Relaxed structures: VMoPt14

One point defect at a time was put into VMoPt14: Pt vacancy (site 1 of 5); Pt vacancy (site 4 of 5). The perfect cell has 32 atoms. Its lattice was held, and the atoms relaxed.

A neutral Pt vacancy (site 1 of 5) in VMoPt14 (P4/mmm), 32-atom cell, spin-polarized, relaxed in r2SCAN:
{"group": "I4/mmm", "cell": {"a": 7.81, "c": 15.883}, "sites": [["Mo", "4d", 0, 0.5, 0.25], ["Pt", "2b", 0, 0, 0.5], ["Pt", "4c", 0, 0.5, 0], ["Pt", "8f", 0.25, 0.25, 0.25], ["Pt", "8h", 0.25, 0.25, 0], ["Pt", "16n", 0, 0.2449, 0.1264], ["Pt", "16n", 0, 0.2529, 0.3703], ["V", "4e", 0, 0, 0.2483]]}

A neutral Pt vacancy (site 1 of 5) in VMoPt14 (P4/mmm), 32-atom cell, spin-polarized, relaxed in PBEsol:
{"group": "I4/mmm", "cell": {"a": 7.783, "c": 15.699}, "sites": [["Mo", "4d", 0, 0.5, 0.25], ["Pt", "2b", 0, 0, 0.5], ["Pt", "4c", 0, 0.5, 0], ["Pt", "8f", 0.25, 0.25, 0.25], ["Pt", "8h", 0.2497, 0.2497, 0], ["Pt", "16n", 0, 0.245, 0.1268], ["Pt", "16n", 0, 0.2516, 0.3703], ["V", "4e", 0, 0, 0.2474]]}

A neutral Pt vacancy (site 4 of 5) in VMoPt14 (P4/mmm), 32-atom cell, spin-polarized, relaxed in r2SCAN:
{"group": "Fmmm", "cell": {"a": 11.045, "b": 11.045, "c": 15.883}, "sites": [["Mo", "8h", 0, 0.2461, 0], ["Pt", "4b", 0, 0, 0.5], ["Pt", "8c", 0, 0.25, 0.25], ["Pt", "8d", 0.25, 0, 0.25], ["Pt", "8e", 0.25, 0.25, 0], ["Pt", "8f", 0.25, 0.25, 0.25], ["Pt", "8i", 0, 0, 0.2489], ["Pt", "32p", 0.1215, 0.1208, 0.1161], ["Pt", "32p", 0.1263, 0.1261, 0.3791], ["V", "8g", 0.2467, 0, 0]]}

A neutral Pt vacancy (site 4 of 5) in VMoPt14 (P4/mmm), 32-atom cell, spin-polarized, relaxed in PBEsol:
{"group": "Fmmm", "cell": {"a": 11.006, "b": 11.006, "c": 15.699}, "sites": [["Mo", "8h", 0, 0.2473, 0], ["Pt", "4b", 0, 0, 0.5], ["Pt", "8c", 0, 0.25, 0.25], ["Pt", "8d", 0.25, 0, 0.25], ["Pt", "8e", 0.25, 0.25, 0], ["Pt", "8f", 0.25, 0.25, 0.25], ["Pt", "8i", 0, 0, 0.2487], ["Pt", "32p", 0.1219, 0.1207, 0.116], ["Pt", "32p", 0.1264, 0.1257, 0.3793], ["V", "8g", 0.2459, 0, 0]]}
